Relaxed structures: Ca2Rh3Ni

In Ca2Rh3Ni, every Ni atom was replaced by Co, Cu or Pd. Each began in the structure of Ca2Rh3Ni, and the atoms and the lattice relaxed within its symmetry.

Ca2Rh3Co (R-3m), spin-polarized, relaxed in PBEsol:
{"group": "R-3m", "cell": {"a": 5.321, "c": 12.178}, "sites": [["Ca", "6c", 0, 0, 0.3745], ["Co", "3a", 0, 0, 0], ["Rh", "9d", 0, 0.5, 0.5]]}

Ca2Rh3Co (R-3m), spin-polarized, relaxed in r2SCAN+rVV10:
{"group": "R-3m", "cell": {"a": 5.351, "c": 12.321}, "sites": [["Ca", "6c", 0, 0, 0.3745], ["Co", "3a", 0, 0, 0], ["Rh", "9d", 0, 0.5, 0.5]]}

Ca2Rh3Cu (R-3m), relaxed in PBEsol:
{"group": "R-3m", "cell": {"a": 5.291, "c": 12.539}, "sites": [["Ca", "6c", 0, 0, 0.3755], ["Cu", "3a", 0, 0, 0], ["Rh", "9d", 0, 0.5, 0.5]]}

Ca2Rh3Cu (R-3m), relaxed in r2SCAN+rVV10:
{"group": "R-3m", "cell": {"a": 5.314, "c": 12.531}, "sites": [["Ca", "6c", 0, 0, 0.3753], ["Cu", "3a", 0, 0, 0], ["Rh", "9d", 0, 0.5, 0.5]]}

Ca2Rh3Pd (R-3m), relaxed in PBEsol:
{"group": "R-3m", "cell": {"a": 5.262, "c": 13.101}, "sites": [["Ca", "6c", 0, 0, 0.3764], ["Pd", "3a", 0, 0, 0], ["Rh", "9d", 0, 0.5, 0.5]]}

Ca2Rh3Pd (R-3m), relaxed in r2SCAN+rVV10:
{"group": "R-3m", "cell": {"a": 5.28, "c": 13.135}, "sites": [["Ca", "6c", 0, 0, 0.3765], ["Pd", "3a", 0, 0, 0], ["Rh", "9d", 0, 0.5, 0.5]]}

Ca2Rh3Pd (R-3m), relaxed in HSE06:
{"group": "R-3m", "cell": {"a": 5.299, "c": 13.173}, "sites": [["Ca", "6c", 0, 0, 0.3764], ["Pd", "3a", 0, 0, 0], ["Rh", "9d", 0, 0.5, 0.5]]}

Ca2Rh3Pd (R-3m), held on the lattice of Ca2Rh3Ni, relaxed in r2SCAN:
{"group": "R-3m", "cell": {"a": 5.308, "c": 12.467}, "sites": [["Ca", "6c", 0, 0, 0.375], ["Pd", "3a", 0, 0, 0], ["Rh", "9d", 0, 0.5, 0.5]]}

Ca2Rh3Pd (R-3m), held on the lattice of Ca2Rh3Ni, relaxed in PBEsol:
{"group": "R-3m", "cell": {"a": 5.263, "c": 12.43}, "sites": [["Ca", "6c", 0, 0, 0.3752], ["Pd", "3a", 0, 0, 0], ["Rh", "9d", 0, 0.5, 0.5]]}

Ca2Rh3Pd (R-3m), held on the lattice of Ca2Rh3Ni, relaxed in r2SCAN+rVV10:
{"group": "R-3m", "cell": {"a": 5.289, "c": 12.416}, "sites": [["Ca", "6c", 0, 0, 0.3751], ["Pd", "3a", 0, 0, 0], ["Rh", "9d", 0, 0.5, 0.5]]}
